Relaxed structures: V

In pure V, a fraction x of the V atoms was replaced by W. Every composition used one cell of 4 atoms, and the atoms and the lattice relaxed.

V (Im-3m), relaxed in MS2 (GPAW):
{"group": "Im-3m", "cell": {"a": 2.987}, "sites": [["V", "2a", 0, 0, 0]]}

V3W (Fm-3m), relaxed in PW91 (SIESTA):
{"group": "Fm-3m", "cell": {"a": 6.103}, "sites": [["V", "4b", 0, 0, 0.5], ["V", "8c", 0.25, 0.25, 0.25], ["W", "4a", 0, 0, 0]]}

VW (Pm-3m), relaxed in LDA (Quantum ESPRESSO):
{"group": "Pm-3m", "cell": {"a": 3.024}, "sites": [["V", "1b", 0.5, 0.5, 0.5], ["W", "1a", 0, 0, 0]]}

VW (Pm-3m), relaxed in MS2 (GPAW):
{"group": "Pm-3m", "cell": {"a": 3.058}, "sites": [["V", "1b", 0.5, 0.5, 0.5], ["W", "1a", 0, 0, 0]]}

VW (Pm-3m), relaxed in PW91 (SIESTA):
{"group": "Pm-3m", "cell": {"a": 3.088}, "sites": [["V", "1b", 0.5, 0.5, 0.5], ["W", "1a", 0, 0, 0]]}

VW3 (Fm-3m), relaxed in PW91 (SIESTA):
{"group": "Fm-3m", "cell": {"a": 6.29}, "sites": [["V", "4b", 0, 0, 0.5], ["W", "4a", 0, 0, 0], ["W", "8c", 0.25, 0.25, 0.25]]}
